Relaxed structures: Ba2LaNbO6

Biaxial strain was applied to Ba2LaNbO6 in the (100) plane. Positive strain is tensile. The atoms and the rest of the lattice relaxed, so that the only stress is the imposed one.

Ba2LaNbO6 (C2/m), -1% biaxial strain in the (100) plane, relaxed in PBE (VASP):
{"group": "C2/m", "cell": {"a": 10.606, "b": 6.076, "c": 6.143, "beta": 124.5}, "sites": [["Ba", "4i", 0.2476, 0, 0.2397], ["La", "2c", 0, 0, 0.5], ["Nb", "2b", 0, 0.5, 0], ["O", "4i", 0.226, 0.5, 0.2943], ["O", "8j", 0.0388, 0.2679, 0.8124]]}

Ba2LaNbO6 (C2/m), +1% biaxial strain in the (100) plane, relaxed in PBE (VASP):
{"group": "C2/m", "cell": {"a": 10.611, "b": 6.199, "c": 6.267, "beta": 125.68}, "sites": [["Ba", "4i", 0.2479, 0, 0.2416], ["La", "2c", 0, 0, 0.5], ["Nb", "2b", 0, 0.5, 0], ["O", "4i", 0.2275, 0.5, 0.2967], ["O", "8j", 0.0372, 0.2695, 0.8121]]}

Ba2LaNbO6 (C2/m), +2% biaxial strain in the (100) plane, relaxed in PBE (VASP):
{"group": "C2/m", "cell": {"a": 10.616, "b": 6.26, "c": 6.329, "beta": 126.22}, "sites": [["Ba", "4i", 0.2479, 0, 0.2422], ["La", "2c", 0, 0, 0.5], ["Nb", "2b", 0, 0.5, 0], ["O", "4i", 0.2282, 0.5, 0.2981], ["O", "8j", 0.0367, 0.2703, 0.8125]]}

Ba2LaNbO6 (C2/m), +2% biaxial strain in the (100) plane, other dimensions held, relaxed in PBE (VASP):
{"group": "C2/m", "cell": {"a": 10.678, "b": 6.26, "c": 6.329, "beta": 125.64}, "sites": [["Ba", "4i", 0.2472, 0, 0.2403], ["La", "2c", 0, 0, 0.5], ["Nb", "2b", 0, 0.5, 0], ["O", "4i", 0.2273, 0.5, 0.2933], ["O", "8j", 0.0359, 0.27, 0.8114]]}
